Relaxed structures: BaCaSn

In BaCaSn, a fraction x of the Ba atoms was replaced by Sr. Every composition used one cell of 12 atoms with 4 of these sites, and the atoms and the lattice relaxed.

BaCaSn (Pnma), relaxed in HSE06 (VASP):
{"group": "Pnma", "cell": {"a": 8.891, "b": 5.316, "c": 9.738}, "sites": [["Ba", "4c", 0.0212, 0.25, 0.8185], ["Ca", "4c", 0.1442, 0.25, 0.4287], ["Sn", "4c", 0.2251, 0.75, 0.6085]]}

BaCaSn (Pnma), relaxed in PBEsol (VASP):
{"group": "Pnma", "cell": {"a": 8.745, "b": 5.251, "c": 9.556}, "sites": [["Ba", "4c", 0.0213, 0.25, 0.818], ["Ca", "4c", 0.1451, 0.25, 0.4277], ["Sn", "4c", 0.2244, 0.75, 0.6083]]}

BaCaSn (Pnma), relaxed in r2SCAN (VASP):
{"group": "Pnma", "cell": {"a": 8.895, "b": 5.318, "c": 9.677}, "sites": [["Ba", "4c", 0.021, 0.25, 0.8183], ["Ca", "4c", 0.1442, 0.25, 0.4273], ["Sn", "4c", 0.2235, 0.75, 0.6073]]}

Ba3SrCa4Sn4 (Pm), relaxed in PBEsol (VASP):
{"group": "Pm", "cell": {"a": 8.636, "b": 5.222, "c": 9.556, "beta": 90.22}, "sites": [["Ba", "1a", 0.0205, 0, 0.8152], ["Ba", "1b", 0.4813, 0.5, 0.3196], ["Ba", "1b", 0.9782, 0.5, 0.1841], ["Ca", "1a", 0.1503, 0, 0.429], ["Ca", "1a", 0.6427, 0, 0.07], ["Ca", "1b", 0.3537, 0.5, 0.9264], ["Ca", "1b", 0.8529, 0.5, 0.5734], ["Sn", "1a", 0.2714, 0, 0.1077], ["Sn", "1a", 0.7723, 0, 0.395], ["Sn", "1b", 0.2311, 0.5, 0.6084], ["Sn", "1b", 0.7226, 0.5, 0.8888], ["Sr", "1a", 0.5229, 0, 0.6824]]}

BaSrCa2Sn2 (Pmn21), relaxed in HSE06 (VASP):
{"group": "Pmn2_1", "cell": {"a": 5.243, "b": 8.682, "c": 9.712}, "sites": [["Ba", "2a", 0, 0.2687, 0.6812], ["Ca", "2a", 0, 0.3993, 0.071], ["Ca", "2a", 0, 0.8933, 0.4302], ["Sn", "2a", 0, 0.0245, 0.1094], ["Sn", "2a", 0, 0.5147, 0.3901], ["Sr", "2a", 0, 0.773, 0.8181]]}

BaSrCa2Sn2 (Pmn21), relaxed in r2SCAN (VASP):
{"group": "Pmn2_1", "cell": {"a": 5.245, "b": 8.679, "c": 9.658}, "sites": [["Ba", "2a", 0, 0.2681, 0.682], ["Ca", "2a", 0, 0.3996, 0.0724], ["Ca", "2a", 0, 0.8932, 0.4287], ["Sn", "2a", 0, 0.026, 0.1078], ["Sn", "2a", 0, 0.5156, 0.3917], ["Sr", "2a", 0, 0.773, 0.8174]]}

BaSr3Ca4Sn4 (Pm), relaxed in PBEsol (VASP):
{"group": "Pm", "cell": {"a": 8.417, "b": 5.161, "c": 9.536, "beta": 90.31}, "sites": [["Ba", "1b", 0.9809, 0.5, 0.1848], ["Ca", "1a", 0.1498, 0, 0.4302], ["Ca", "1a", 0.6495, 0, 0.0703], ["Ca", "1b", 0.3541, 0.5, 0.9275], ["Ca", "1b", 0.8471, 0.5, 0.5726], ["Sn", "1a", 0.2712, 0, 0.1083], ["Sn", "1a", 0.7613, 0, 0.3947], ["Sn", "1b", 0.232, 0.5, 0.6086], ["Sn", "1b", 0.733, 0.5, 0.8888], ["Sr", "1a", 0.0223, 0, 0.814], ["Sr", "1a", 0.5204, 0, 0.6821], ["Sr", "1b", 0.4784, 0.5, 0.3182]]}

BaSr3Ca4Sn4 (Pm), relaxed in r2SCAN (VASP):
{"group": "Pm", "cell": {"a": 8.571, "b": 5.21, "c": 9.639, "beta": 90.32}, "sites": [["Ba", "1b", 0.981, 0.5, 0.1835], ["Ca", "1a", 0.1481, 0, 0.4302], ["Ca", "1a", 0.6472, 0, 0.0705], ["Ca", "1b", 0.3559, 0.5, 0.9269], ["Ca", "1b", 0.8489, 0.5, 0.5731], ["Sn", "1a", 0.2723, 0, 0.1078], ["Sn", "1a", 0.7619, 0, 0.3951], ["Sn", "1b", 0.2311, 0.5, 0.6081], ["Sn", "1b", 0.7318, 0.5, 0.8886], ["Sr", "1a", 0.0226, 0, 0.8156], ["Sr", "1a", 0.5209, 0, 0.6806], ["Sr", "1b", 0.4783, 0.5, 0.32]]}

SrCaSn (Pnma), relaxed in HSE06 (VASP):
{"group": "Pnma", "cell": {"a": 8.469, "b": 5.178, "c": 9.661}, "sites": [["Ca", "4c", 0.1487, 0.25, 0.4299], ["Sn", "4c", 0.2357, 0.75, 0.6099], ["Sr", "4c", 0.0216, 0.25, 0.8186]]}

SrCaSn (Pnma), relaxed in r2SCAN (VASP):
{"group": "Pnma", "cell": {"a": 8.456, "b": 5.175, "c": 9.615}, "sites": [["Ca", "4c", 0.1489, 0.25, 0.4286], ["Sn", "4c", 0.235, 0.75, 0.6084], ["Sr", "4c", 0.0212, 0.25, 0.8179]]}
